Relaxed structures: TeO2

One point defect at a time was put into TeO2: O interstitial; H interstitial. The perfect cell has 24 atoms. Its lattice was held, and the atoms relaxed.

TeO2 (P41212), relaxed in PBE (VASP):
{"group": "P4_12_12", "cell": {"a": 4.976, "c": 7.629}, "sites": [["O", "8b", 0.1459, 0.2548, 0.1904], ["Te", "4a", 0.0322, 0.0322, 0]]}

A neutral O interstitial in TeO2 (P41212), 24-atom cell, relaxed in PBE (VASP):
25
Lattice="-4.9759 4.9759 0 -4.9759 -4.9759 0 4.9759 0 7.6285" pbc="T T T"
Te -9.696 -0.045 0.045
Te -4.77 0.2 0.01
O -3.249 -1.292 0.455
O -8.061 -1.063 0.652
O -4.156 1.322 1.412
O -4.386 -3.824 1.51
Te -2.747 -2.48 1.87
Te -2.559 2.683 2.014
O -6.203 -0.646 2.372
O -1.393 -0.879 2.475
O -3.992 -1.953 3.219
O -3.752 3.185 3.424
Te -4.998 -0.314 3.832
Te -0.264 -0.267 3.872
O -1.787 -3.648 4.165
O -1.82 1.156 4.336
O -1.03 3.834 5.198
O -0.752 -1.377 5.393
Te -2.246 -2.79 5.757
O -3.533 -1.509 5.75
Te -2.389 2.329 5.757
O 1.318 0.69 6.122
O -3.889 0.965 6.312
O -1.213 1.761 7.176
O -1.384 -3.253 7.345

A neutral H interstitial in TeO2 (P41212), 24-atom cell, relaxed in PBE (VASP):
25
Lattice="-4.9759 4.9759 0 -4.9759 -4.9759 0 4.9759 0 7.6285" pbc="T T T"
Te -4.816 0.128 0.046
Te -4.856 -4.901 0.166
O -8.214 -1.272 0.532
O -3.196 -1.292 0.472
O -4.182 1.199 1.536
O -4.221 -3.769 1.567
Te -2.606 -2.35 1.962
Te -2.56 2.648 1.992
O -6.206 -0.627 2.346
O -1.194 -0.753 2.415
O -3.732 -1.667 3.368
O -3.692 3.217 3.435
Te -5.022 0.059 3.687
Te -0.096 -0.165 3.89
O -1.705 -3.787 4.382
O -1.751 1.175 4.398
H 0.013 3.001 5.018
O -0.631 3.732 5.157
O -0.634 -1.31 5.343
Te -2.256 -2.634 5.826
Te -2.489 2.196 5.854
O 1.247 0.802 6.241
O -3.743 0.674 6.286
O -1.205 -3.239 7.303
O -1.251 1.721 7.256
